Mn2Ni (Cmcm)

Mn2Ni was modelled from Fe2Ni (Cmcm) by replacing Fe by Mn.

The geometry is from PBEsol (our DFT code, 420 eV cutoff) under symmetry constraints. Single-point runs followed with optB86b-vdW (VASP). Values from the machine-learned potential PET-OMat-S follow a separate relaxation.

Computing times, on virtual CPUs of a shared AMD EPYC server
Method | k-points | One run
PBEsol (our DFT code) | 12×12×12 | 2.4 min on 1 CPU
optB86b-vdW (VASP) | 12×12×12 | not given
OFR2 (VASP) | 12×12×12 | not given
r2SCAN (our DFT code) | 12×12×12 | 79 s on 2 CPUs
PET-OMat-S | n/a | under 1 s on 1 CPU
PBEsol+DMFT (w2dynamics) | 12×12×12 | not given
One run is the wall time to compute the 6-atom cell from scratch, at fixed geometry with those k-points, plus any analysis of its bands, orbitals and charges, which differs between methods. DMFT's k-points and times are for primitive cells, which can have fewer atoms, and one run covers its bands and all the iterations of its loop.

The formation energy's elemental references include antiferromagnetic fcc Mn. The density of states is a broadened average over interpolated bands, and can be 20% or more from the value at the Fermi level itself. Bulk Mn2Ni was computed with parallel spins. At its relaxed geometry under PBEsol, the lower of two antiparallel starts ends about 30 meV per magnetic atom lower, so the moment, gap and stability given are not the ground state's.

The crystal is orthorhombic (Cmcm). Its primitive cell in POSCAR format:
Mn2Ni
1.0
1.7656 -5.1051 0
1.7656 5.1051 0
0 0 3.5141
Mn Ni
4 2
Direct
0.9085 0.0915 0.25
0.0915 0.9085 0.75
0.2511 0.7489 0.25
0.7489 0.2511 0.75
0.5813 0.4187 0.25
0.4187 0.5813 0.75

Formation energy (eV/atom): PET-OMat-S gives −0.021
Volume per atom (Å³): PET-OMat-S gives 11.01
Bulk modulus (GPa): PET-OMat-S gives 72
Density of states at E_F (states/eV per atom): optB86b-vdW gives 1.21

The force field MEAM disagrees on the bulk modulus, giving 149 GPa. The hybrid HSE06 in our DFT code has no result, as it relaxes the crystal to another structure. Dynamical mean-field theory (PBEsol+DMFT in w2dynamics; U = 6 eV and J = 0.76 eV on Mn d; U = 8.5 eV and J = 0.93 eV on Ni d) describes the paramagnet at 600 K. Such results depend on U and J. The paramagnet is a metal whose quasiparticles are damped, so its mass enhancement is rough. It has a mass enhancement of 2.1 and unscreened d moments of up to 1.1 μB.

At 0 K, PBEsol finds no imaginary vibration at the zone centre.